Crystal record: NaAl2BiO6 (R3)

This crystal was derived from NaFe2BiO6 (R3) by replacing Fe by Ti, then replacing Ti by Al.

r2SCAN: meta-GGA DFT (our DFT code), gave the structure
HSE06: hybrid DFT (VASP), at the r2SCAN geometry
PBEsol: plane-wave DFT (our DFT code), relaxed for itself

Computing times, on virtual CPUs of a shared AMD EPYC server
Method | k-points | One run
r2SCAN (our DFT code) | 6×6×6 | 48 s on 1 CPU
PBEsol (our DFT code) | 6×6×6 | 32 s on 1 CPU
r2SCAN+D3(BJ)-ATM (our DFT code) | 6×6×6 | 26 s on 1 CPU
TM (VASP) | 6×6×6 | not given
HSE06 (VASP) | 3×3×3 | not given
HISS (our DFT code) | 3×3×3 | 43 s on 1 CPU
One run is the wall time to compute the 10-atom cell from scratch, at fixed geometry with those k-points, plus any analysis of its bands, orbitals and charges, which differs between methods.

Spin-orbit coupling is left out of the properties listed below, though the crystal holds Bi.

The crystal is trigonal (R3). Its primitive cell in extended XYZ format, in Å:
10
Lattice="2.5857 1.4928 4.497 -2.5857 1.4928 4.497 0 -2.9857 4.497" pbc="T T T"
O 1.996 0.013 6.238
O -0.987 -1.735 6.238
O -1.009 1.722 6.238
O 0.405 -1.434 8.435
O -1.444 0.367 8.435
O 1.039 1.067 8.435
Na 0 0 13.391
Al 0 0 9.713
Al 0 0 3.035
Bi 0 0 6.898

Na has 6 O at 2.23 to 2.43 Å; Al has 6 O at 1.84 to 2.05 Å; Bi has 6 O at 2.10 to 2.14 Å.

Band gap (eV): r2SCAN gives 1.21, HSE06 gives 2.20, PBEsol gives 0.74
Formation energy (eV/atom): r2SCAN gives −2.189, PBEsol gives −2.055
Volume per atom (Å³): r2SCAN gives 10.41, PBEsol gives 10.48
Bulk modulus (GPa): PBEsol gives 147
Harmonic-mean electron mass (m_e): r2SCAN gives 0.402, PBEsol gives 0.342
Shear modulus (GPa): PBEsol gives 81

In r2SCAN the gap is indirect; the valence edge is mainly O p. The hybrid HISS in our DFT code disagrees on the band gap, giving 2.86 eV. RPA@r2SCAN in the program VASP has no result, as it didn't converge within the allowed steps.

At 0 K, r2SCAN finds no imaginary vibration at the zone centre.